Orthorhombic CsKPdI4 from first principles

This crystal was modelled from CsKPdCl4 (Pmmm) by replacing Cl by I.

Structure relaxed by HSE06 in our DFT code. Also run on that structure: r2SCAN+rVV10 (VASP). Relaxed separately: r2SCAN (our DFT code) and the machine-learned potential SevenNet-l3i5.

Computing times, on virtual CPUs of a shared AMD EPYC server
Method | k-points | One run
HSE06 (our DFT code) | 6×4×4 | 53 s on 6 CPUs
r2SCAN (our DFT code) | 6×4×4 | 73 s on 1 CPU
r2SCAN+rVV10 (VASP) | 6×4×4 | not given
TM (VASP) | 6×4×4 | not given
HISS (our DFT code) | 4×2×2 | 81 s on 1 CPU
SevenNet-l3i5 | n/a | under 1 s on 1 CPU
One run is the wall time to compute the 7-atom cell from scratch, at fixed geometry with those k-points, plus any analysis of its bands, orbitals and charges, which differs between methods. Semilocal runs correct the energies, forces and stresses of HISS (our DFT code) for a coarse k-mesh, and a single run's time leaves them out.

Spin-orbit coupling is left out of the properties listed below, though the crystal holds I. The formation energy's elemental references include the I2 molecule.

Property | Method and value
Band gap (eV) | HSE06 gives 1.94, r2SCAN gives 1.23, r2SCAN+rVV10 gives 1.25
Formation energy (eV/atom) | HSE06 gives −1.214, r2SCAN gives −1.250, SevenNet-l3i5 gives −1.095
Volume per atom (Å³) | HSE06 gives 48.45, r2SCAN gives 47.30, SevenNet-l3i5 gives 49.38
Bulk modulus (GPa) | SevenNet-l3i5 gives 7
Harmonic-mean electron mass (m_e) | r2SCAN gives 0.753
Shear modulus (GPa) | SevenNet-l3i5 gives 4
Debye temperature from elasticity (K) | SevenNet-l3i5 gives 89

In HSE06 the gap is indirect.

At 0 K, HSE06 finds no imaginary vibration at the zone centre.

data_CsKPdI4
_symmetry_space_group_name_H-M 'Pmmm'
_symmetry_Int_Tables_number 47
_cell_length_a 4.905
_cell_length_b 8.063
_cell_length_c 8.575
_cell_angle_alpha 90
_cell_angle_beta 90
_cell_angle_gamma 90
loop_
_atom_site_label
_atom_site_fract_x
_atom_site_fract_y
_atom_site_fract_z
I1 0.5 0.2329 0.2849
K1 0 0.5 0.5
Pd1 0.5 0 0.5
Cs1 0 0 0

Cs has 8 I at 3.94 Å; K has 8 I at 3.75 Å; Pd has 4 I at 2.63 Å.